Crystal record: Au2PdIn (Pmmm)

Au2PdIn was modelled from Au2AgIn (Pmm2; itself made from Ag by substitution) by replacing Ag by Pd.

We optimised the atoms and lattice with plane-wave PBEsol in Quantum ESPRESSO, keeping the symmetry. For comparison we relaxed it with the machine-learned potential PET-OMat-S and rev-vdW-DF2 (VASP).

Computing times, on virtual CPUs of a shared server
Method | k-points | One run
PBEsol (Quantum ESPRESSO) | 11×8×7 | 2.2 min on 2 CPUs
rev-vdW-DF2 (VASP) | 11×8×7 | not given
revTPSS (VASP) | 11×8×7 | not given
PET-OMat-S | n/a | under 1 s on 1 CPU
One run is the wall time to compute the 4-atom cell from scratch, at fixed geometry with those k-points, plus any analysis of its bands, orbitals and charges, which differs between methods.

The cell's proportions changed by 53% as it relaxed. The relaxed crystal lies within 0.1 Å of the higher symmetry P4/mmm. In a test of crystals so near a higher symmetry, about one in twenty had stopped over 1 meV per atom short of its minimum. The density of states is a broadened average over interpolated bands, and can be 20% or more from the value at the Fermi level itself. The Fermi velocity is from interpolated bands, which at times puts it 10 to 20% too low.

Property | PBEsol | PET-OMat-S | rev-vdW-DF2
Formation energy (eV/atom) | −0.303 | −0.293 | −0.272
Volume per atom (Å³) | 16.99 | 17.98 | 17.55
Bulk modulus (GPa) | n/a | 123 | n/a
Density of states at E_F (states/eV per atom) | 0.47 | n/a | 0.47
Shear modulus (GPa) | n/a | 26 | n/a
Debye temperature from elasticity (K) | n/a | 173 | n/a
Highest phonon at Γ (cm⁻¹) | n/a | 147 | n/a
Mean Fermi velocity (10⁵ m/s) | 6.4 | n/a | 6.4

It has no band gap in PBEsol.

At 0 K, PBEsol in the program VASP finds no imaginary vibration at the zone centre.

data_Au2PdIn
_symmetry_space_group_name_H-M 'Pmmm'
_symmetry_Int_Tables_number 47
_cell_length_a 4.026
_cell_length_b 4.075
_cell_length_c 4.143
_cell_angle_alpha 90
_cell_angle_beta 90
_cell_angle_gamma 90
loop_
_atom_site_label
_atom_site_fract_x
_atom_site_fract_y
_atom_site_fract_z
Pd1 0 0 0
In1 0.5 0.5 0
Au1 0 0.5 0.5
Au2 0.5 0 0.5